Relaxed structures: Ba2Cu2Cd2S5

In Ba2Cu2Cd2S5, every S atom was replaced by O or Te. Each began in the structure of Ba2Cu2Cd2S5, and the atoms and the lattice relaxed within its symmetry.

Ba2Cu2Cd2S5 (C2/m), relaxed in PBEsol (our DFT code):
{"group": "C2/m", "cell": {"a": 14.465, "b": 4.052, "c": 9.062, "beta": 113.73}, "sites": [["Ba", "4i", 0.1694, 0.5, 0.1969], ["Cd", "4i", 0.0509, 0, 0.7557], ["Cu", "4i", 0.1246, 0.5, 0.5492], ["S", "2a", 0, 0, 0], ["S", "4i", 0.1307, 0, 0.4423], ["S", "4i", 0.1656, 0.5, 0.8194]]}

Ba2Cu2Cd2S5 (C2/m), relaxed in GAM (VASP):
{"group": "C2/m", "cell": {"a": 15.079, "b": 4.163, "c": 9.575, "beta": 113.31}, "sites": [["Ba", "4i", 0.1684, 0.5, 0.191], ["Cd", "4i", 0.0507, 0, 0.7614], ["Cu", "4i", 0.1314, 0.5, 0.5396], ["S", "2a", 0, 0, 0], ["S", "4i", 0.1265, 0, 0.4275], ["S", "4i", 0.1621, 0.5, 0.8005]]}

Ba2Cu2Cd2S5 (C2/m), relaxed in r2SCAN+D3(BJ)-ATM (our DFT code):
{"group": "C2/m", "cell": {"a": 14.608, "b": 4.089, "c": 9.137, "beta": 113.59}, "sites": [["Ba", "4i", 0.1701, 0.5, 0.1968], ["Cd", "4i", 0.0509, 0, 0.7567], ["Cu", "4i", 0.1225, 0.5, 0.5477], ["S", "2a", 0, 0, 0], ["S", "4i", 0.1288, 0, 0.4426], ["S", "4i", 0.1643, 0.5, 0.818]]}

Ba2Cu2Cd2S5 (C2/m), relaxed in PBEsol+D3(BJ) (SIESTA):
{"group": "C2/m", "cell": {"a": 14.073, "b": 4.047, "c": 8.861, "beta": 113.63}, "sites": [["Ba", "4i", 0.1677, 0.5, 0.2007], ["Cd", "4i", 0.0545, 0, 0.7524], ["Cu", "4i", 0.1106, 0.5, 0.5524], ["S", "2a", 0, 0, 0], ["S", "4i", 0.1313, 0, 0.4503], ["S", "4i", 0.1726, 0.5, 0.8353]]}

Ba2Cu2Cd2O5 (C2/m), relaxed in PBEsol (our DFT code):
{"group": "C2/m", "cell": {"a": 12.809, "b": 3.573, "c": 7.746, "beta": 112.49}, "sites": [["Ba", "4i", 0.1739, 0.5, 0.1788], ["Cd", "4i", 0.0507, 0, 0.7558], ["Cu", "4i", 0.1076, 0.5, 0.5177], ["O", "2a", 0, 0, 0], ["O", "4i", 0.1307, 0, 0.4506], ["O", "4i", 0.1673, 0.5, 0.8226]]}

Ba2Cu2Cd2O5 (C2/m), relaxed in r2SCAN (our DFT code):
{"group": "C2/m", "cell": {"a": 12.919, "b": 3.612, "c": 7.819, "beta": 112.43}, "sites": [["Ba", "4i", 0.1748, 0.5, 0.1778], ["Cd", "4i", 0.0513, 0, 0.7572], ["Cu", "4i", 0.1067, 0.5, 0.5139], ["O", "2a", 0, 0, 0], ["O", "4i", 0.1273, 0, 0.4552], ["O", "4i", 0.1658, 0.5, 0.8226]]}

Ba2Cu2Cd2O5 (C2/m), relaxed in GAM (VASP):
{"group": "C2/m", "cell": {"a": 13.163, "b": 3.695, "c": 8.133, "beta": 111.15}, "sites": [["Ba", "4i", 0.1708, 0.5, 0.1645], ["Cd", "4i", 0.0522, 0, 0.7542], ["Cu", "4i", 0.1126, 0.5, 0.5096], ["O", "2a", 0, 0, 0], ["O", "4i", 0.1246, 0, 0.4396], ["O", "4i", 0.1676, 0.5, 0.8237]]}

Ba2Cu2Cd2O5 (C2/m), relaxed in r2SCAN+D3(BJ)-ATM (our DFT code):
{"group": "C2/m", "cell": {"a": 12.869, "b": 3.603, "c": 7.784, "beta": 112.49}, "sites": [["Ba", "4i", 0.1746, 0.5, 0.1787], ["Cd", "4i", 0.0511, 0, 0.7569], ["Cu", "4i", 0.107, 0.5, 0.5149], ["O", "2a", 0, 0, 0], ["O", "4i", 0.1284, 0, 0.4547], ["O", "4i", 0.166, 0.5, 0.8226]]}

Ba2Cu2Cd2Te5 (C2/m), relaxed in PBEsol (our DFT code):
{"group": "C2/m", "cell": {"a": 15.419, "b": 4.564, "c": 10.243, "beta": 112.75}, "sites": [["Ba", "4i", 0.1675, 0.5, 0.1921], ["Cd", "4i", 0.0466, 0, 0.7514], ["Cu", "4i", 0.1838, 0.5, 0.5737], ["Te", "2a", 0, 0, 0], ["Te", "4i", 0.1412, 0, 0.4417], ["Te", "4i", 0.1625, 0.5, 0.8116]]}

Ba2Cu2Cd2Te5 (C2/m), relaxed in r2SCAN (our DFT code):
{"group": "C2/m", "cell": {"a": 15.735, "b": 4.608, "c": 10.444, "beta": 112.55}, "sites": [["Ba", "4i", 0.1684, 0.5, 0.1903], ["Cd", "4i", 0.0449, 0, 0.7517], ["Cu", "4i", 0.178, 0.5, 0.5669], ["Te", "2a", 0, 0, 0], ["Te", "4i", 0.1399, 0, 0.4373], ["Te", "4i", 0.1593, 0.5, 0.8036]]}

Ba2Cu2Cd2Te5 (C2/m), relaxed in GAM (VASP):
{"group": "C2/m", "cell": {"a": 16.687, "b": 4.648, "c": 11.188, "beta": 115.64}, "sites": [["Ba", "4i", 0.1665, 0.5, 0.2106], ["Cd", "4i", 0.0549, 0, 0.7699], ["Cu", "4i", 0.1406, 0.5, 0.5527], ["Te", "2a", 0, 0, 0], ["Te", "4i", 0.1274, 0, 0.4288], ["Te", "4i", 0.1681, 0.5, 0.8016]]}

Ba2Cu2Cd2Te5 (C2/m), relaxed in r2SCAN+D3(BJ)-ATM (our DFT code):
{"group": "C2/m", "cell": {"a": 15.578, "b": 4.592, "c": 10.338, "beta": 112.33}, "sites": [["Ba", "4i", 0.1674, 0.5, 0.1906], ["Cd", "4i", 0.0463, 0, 0.7504], ["Cu", "4i", 0.1771, 0.5, 0.5681], ["Te", "2a", 0, 0, 0], ["Te", "4i", 0.1391, 0, 0.4391], ["Te", "4i", 0.1614, 0.5, 0.8089]]}

Ba2Cu2Cd2Te5 (C2/m), relaxed in PBEsol+D3(BJ) (SIESTA) (doubtful: it relaxed to a cell whose proportions differ from the given one's by over 8%):
{"group": "C2/m", "cell": {"a": 14.38, "b": 4.57, "c": 9.891, "beta": 109.55}, "sites": [["Ba", "4i", 0.1555, 0.5, 0.2002], ["Cd", "4i", 0.0608, 0, 0.7394], ["Cu", "4i", 0.1782, 0.5, 0.5826], ["Te", "2a", 0, 0, 0], ["Te", "4i", 0.1338, 0, 0.4507], ["Te", "4i", 0.1772, 0.5, 0.8443]]}
